V3SnO8 (Immm)

This crystal was built from NbO2 (P42/mnm) by replacing Nb by V, then replacing 25% of the V by Sn in an ordered pattern.

We optimised the atoms and lattice with plane-wave PBE in VASP, keeping the symmetry. For comparison we relaxed it with the machine-learned potential CHGNet 0.3.0.

Computing times, on virtual CPUs of a shared server
Method | k-points | One run
PBE (VASP) | 7×7×7 | 2.9 min on 8 CPUs
CHGNet 0.3.0 | n/a | under 1 s on 1 CPU
One run is the wall time to compute the 12-atom cell from scratch, at fixed geometry with those k-points, plus any analysis of its bands, orbitals and charges, which differs between methods.

PBE often misses the gap of magnetic compounds like this one. The density of states is a broadened average over interpolated bands, and can be 20% or more from the value at the Fermi level itself. Bulk V3SnO8 was computed with parallel spins. At its relaxed geometry under PBE, the lower of two antiparallel starts ends about 65 meV per magnetic atom higher, and no other order was tried.

The crystal is orthorhombic (Immm). Its primitive cell in fractional coordinates:
a, b, c = 5.507, 5.507, 5.507 Å; α, β, γ = 114.29°, 72.47°, 73.3°
O 0.7046 0.9851 0.2805
O 0.7046 0.5149 0.8103
O 0.8168 0.9332 0.75
O 0.8011 0.4489 0.25
O 0.2954 0.9851 0.6897
O 0.2954 0.5149 0.2195
O 0.1832 0.5668 0.75
O 0.1989 0.0511 0.25
Sn 0.5 0.25 0.75
V 0.5 0.75 0.25
V 0 0.0074 0.0074
V 0 0.4926 0.4926

At 0 K, CHGNet 0.3.0 finds it unstable, with imaginary vibration at the zone centre (down to 135i cm⁻¹). Its PBE energy of mixing from VO2 and SnO2 in the P42/mnm structure is +56 meV/atom.

Property | PBE | CHGNet 0.3.0
Formation energy (eV/atom) | −2.132 | n/a
Spin moment per atom (μB) | 0.25 | n/a
Volume per atom (Å³) | 10.65 | 10.87
Density of states within 0.4 eV of E_F (states/eV per atom) | 0.46 | n/a

It has no band gap in PBE, and the states at the Fermi level are mainly V d.